Relaxed structures: InGa3N4

A uniaxial stress strained InGa3N4 along [0001]. Positive strain is tensile. Indices refer to the conventional cell of the ordered crystal (P3m1). The atoms and the rest of the lattice relaxed, so that the only stress is the imposed one.

InGa3N4 (P3m1), -1% uniaxial strain along [0001], relaxed in PBEsol (Quantum ESPRESSO):
{"group": "P3m1", "cell": {"a": 3.271, "c": 10.599}, "sites": [["Ga", "1b", "1/3", "2/3", 0.5001], ["Ga", "1c", "2/3", "1/3", 0.2606], ["Ga", "1c", "2/3", "1/3", 0.7398], ["In", "1b", "1/3", "2/3", 0.9996], ["N", "1b", "1/3", "2/3", 0.317], ["N", "1b", "1/3", "2/3", 0.7963], ["N", "1c", "2/3", "1/3", 0.0798], ["N", "1c", "2/3", "1/3", 0.5567]]}

InGa3N4 (P3m1), -2% uniaxial strain along [0001], relaxed in PBEsol (Quantum ESPRESSO):
{"group": "P3m1", "cell": {"a": 3.279, "c": 10.492}, "sites": [["Ga", "1b", "1/3", "2/3", 0.5007], ["Ga", "1c", "2/3", "1/3", 0.2613], ["Ga", "1c", "2/3", "1/3", 0.7404], ["In", "1b", "1/3", "2/3", 0.0003], ["N", "1b", "1/3", "2/3", 0.3164], ["N", "1b", "1/3", "2/3", 0.7957], ["N", "1c", "2/3", "1/3", 0.0791], ["N", "1c", "2/3", "1/3", 0.5561]]}

InGa3N4 (P3m1), -3% uniaxial strain along [0001], relaxed in PBEsol (Quantum ESPRESSO):
{"group": "P3m1", "cell": {"a": 3.288, "c": 10.385}, "sites": [["Ga", "1b", "1/3", "2/3", 0.5013], ["Ga", "1c", "2/3", "1/3", 0.2619], ["Ga", "1c", "2/3", "1/3", 0.741], ["In", "1b", "1/3", "2/3", 0.001], ["N", "1b", "1/3", "2/3", 0.3158], ["N", "1b", "1/3", "2/3", 0.7951], ["N", "1c", "2/3", "1/3", 0.0784], ["N", "1c", "2/3", "1/3", 0.5554]]}

InGa3N4 (P3m1), -3% uniaxial strain along [0001], other dimensions held, relaxed in PBEsol (Quantum ESPRESSO):
{"group": "P3m1", "cell": {"a": 3.263, "c": 10.385}, "sites": [["Ga", "1b", "1/3", "2/3", 0.5011], ["Ga", "1c", "2/3", "1/3", 0.2618], ["Ga", "1c", "2/3", "1/3", 0.7407], ["In", "1b", "1/3", "2/3", 0.0003], ["N", "1b", "1/3", "2/3", 0.3161], ["N", "1b", "1/3", "2/3", 0.7952], ["N", "1c", "2/3", "1/3", 0.079], ["N", "1c", "2/3", "1/3", 0.5557]]}
